Relaxed structures: Ti2CN

Films of Ti2CN with (010) faces were cut to different thicknesses. Each has the bulk's composition, and bare surfaces. The in-plane lattice was held at the bulk's, and all atoms relaxed.

The (010) surface of Ti2CN (Pmmn), 4.2 Å film, relaxed in PBEsol (GPAW):
8
Lattice="6.0283 0 0 0 3.0067 0 0 0 15.1217" pbc="T T F"
C 0.006 0 6.451
N 3.013 0 6.503
Ti 1.5 1.503 6.592
Ti 4.524 1.503 6.577
Ti 3.021 0 8.529
Ti 6.026 0 8.545
N 1.508 1.503 8.619
C 4.515 1.503 8.67

The (010) surface of Ti2CN (Pmmn), 6.4 Å film, relaxed in PBEsol (GPAW):
12
Lattice="6.0283 0 0 0 3.0067 0 0 0 17.2433" pbc="T T F"
C 0.007 0 6.441
N 3.008 0 6.481
Ti 1.505 1.503 6.615
Ti 4.514 1.503 6.58
Ti 3.033 0 8.622
Ti 6.013 0 8.622
N 1.51 1.503 8.622
C 4.514 1.503 8.622
Ti 1.505 1.503 10.629
Ti 4.514 1.503 10.664
C 0.007 0 10.802
N 3.008 0 10.763

The (010) surface of Ti2CN (Pmmn), 8.5 Å film, relaxed in PBEsol (GPAW):
16
Lattice="6.0283 0 0 0 3.0067 0 0 0 19.365" pbc="T T F"
C 0.008 0 6.439
N 3.008 0 6.503
Ti 1.504 1.503 6.612
Ti 4.516 1.503 6.579
Ti 6.016 0 8.645
N 1.516 1.503 8.58
C 4.514 1.503 8.593
Ti 3.038 0 8.654
Ti 1.484 1.503 10.711
Ti 4.534 1.503 10.72
C 0.008 0 10.772
N 3.006 0 10.785
Ti 0.005 0 12.786
Ti 3.018 0 12.753
N 1.514 1.503 12.862
C 4.513 1.503 12.926
